Magnetic moments of YV2Fe4Si6 (Cmcm)

The starting structure is that of YFe6Ge6 (Cmcm), with the Fe on one of its sites replaced by V, and Ge replaced by Si.

VASP relaxed the atoms and the lattice in PBE, with PBE PAW potentials (Si, V_pv, Fe_pv, Y_sv), a 520 eV cutoff, Gaussian smearing of 0.1 eV and 4×4×5 k-points along the computed cell's own vectors. The spins are collinear and spin–orbit coupling is left out, so no moment has an orbital part. An atom's moment is the part within a sphere round it, so the atoms' moments needn't add up to the cell's. In a test, such moments on V to Ni lay typically 0.2 to 0.4 μB from measured ordered moments. In a test, a search of spin orders like the one below ended with antiparallel spins for three in four known antiferromagnets, and with parallel ones for seven in eight ferromagnets.

Computing times, on virtual CPUs of a shared server
Method | k-points | Work | Runs | Total CPU time
PBE (VASP) | 4×4×5 | 1 cell of 26 atoms, relaxed | 12 | 16 h
A total includes any relaxation, mostly from another method's geometry, and further runs for band edges, spin states, other properties or references, whose cells and meshes can differ.

The PBE formation energy is against the pure elements, each relaxed by the same method, and has no fitted corrections. In a test on known compounds, such values lay typically 0.05 eV per atom from measured enthalpies, and over 0.18 in one case of ten. It doesn't show whether the crystal is stable against other compounds.

Property | Method and value
Net spin moment of the 26-atom cell | PBE gives 0.00 μB
Formation energy | PBE gives −0.472 eV/atom
Volume | PBE gives 13.37 Å³ per atom

In PBE the state given has antiparallel spins that cancel, and no gap or one of under 0.1 eV. Its spins started with sizes of 3 μB on Fe. The crystal was first relaxed from a start with parallel spins, and two other patterns of signs were then tried at that geometry. The lower lay 25 meV per atom of Fe below the first state, so it was relaxed in its turn and is the one given. The first had parallel spins, with a net moment of 12.00 μB for this cell. An order that wasn't tried may lie lower. The relaxation kept the symmetry of the atoms and their starting spins. Any distortions of under 0.02 Å were then averaged out.

The crystal is orthorhombic (Cmcm). Its 26-atom cell in JSON:
{"lattice_angstrom": [[4.0124, -8.6259, 0.0], [4.0124, 8.6259, 0.0], [0.0, 0.0, 5.0216]], "species": ["Si", "Si", "Si", "Si", "Si", "Si", "Si", "Si", "Si", "Si", "Si", "Si", "V", "V", "V", "V", "Fe", "Fe", "Fe", "Fe", "Fe", "Fe", "Fe", "Fe", "Y", "Y"], "fractional": [[0.9565, 0.0435, 0.75], [0.0435, 0.9565, 0.25], [0.4536, 0.5464, 0.75], [0.5464, 0.4536, 0.25], [0.7842, 0.2158, 0.75], [0.2158, 0.7842, 0.25], [0.2965, 0.7035, 0.75], [0.7035, 0.2965, 0.25], [0.5204, 0.7776, 0.25], [0.7776, 0.5204, 0.75], [0.4796, 0.2224, 0.75], [0.2224, 0.4796, 0.25], [0.7483, 0.7483, 0.5], [0.7483, 0.7483, 0.0], [0.2517, 0.2517, 0.5], [0.2517, 0.2517, 0.0], [0.5, 0.0, 0.5], [0.0, 0.5, 0.5], [0.5, 0.0, 0.0], [0.0, 0.5, 0.0], [0.6226, 0.8752, 0.75], [0.8752, 0.6226, 0.25], [0.3774, 0.1248, 0.25], [0.1248, 0.3774, 0.75], [0.8717, 0.1283, 0.25], [0.1283, 0.8717, 0.75]]}

Spin moments in μB, in the same order of atoms:
PBE: 0.00 0.00 0.00 0.00 0.00 0.00 0.00 0.00 −0.02 0.02 −0.02 0.02 0.00 0.00 0.00 0.00 1.50 −1.50 1.50 −1.50 1.60 −1.60 1.60 −1.60 0.00 0.00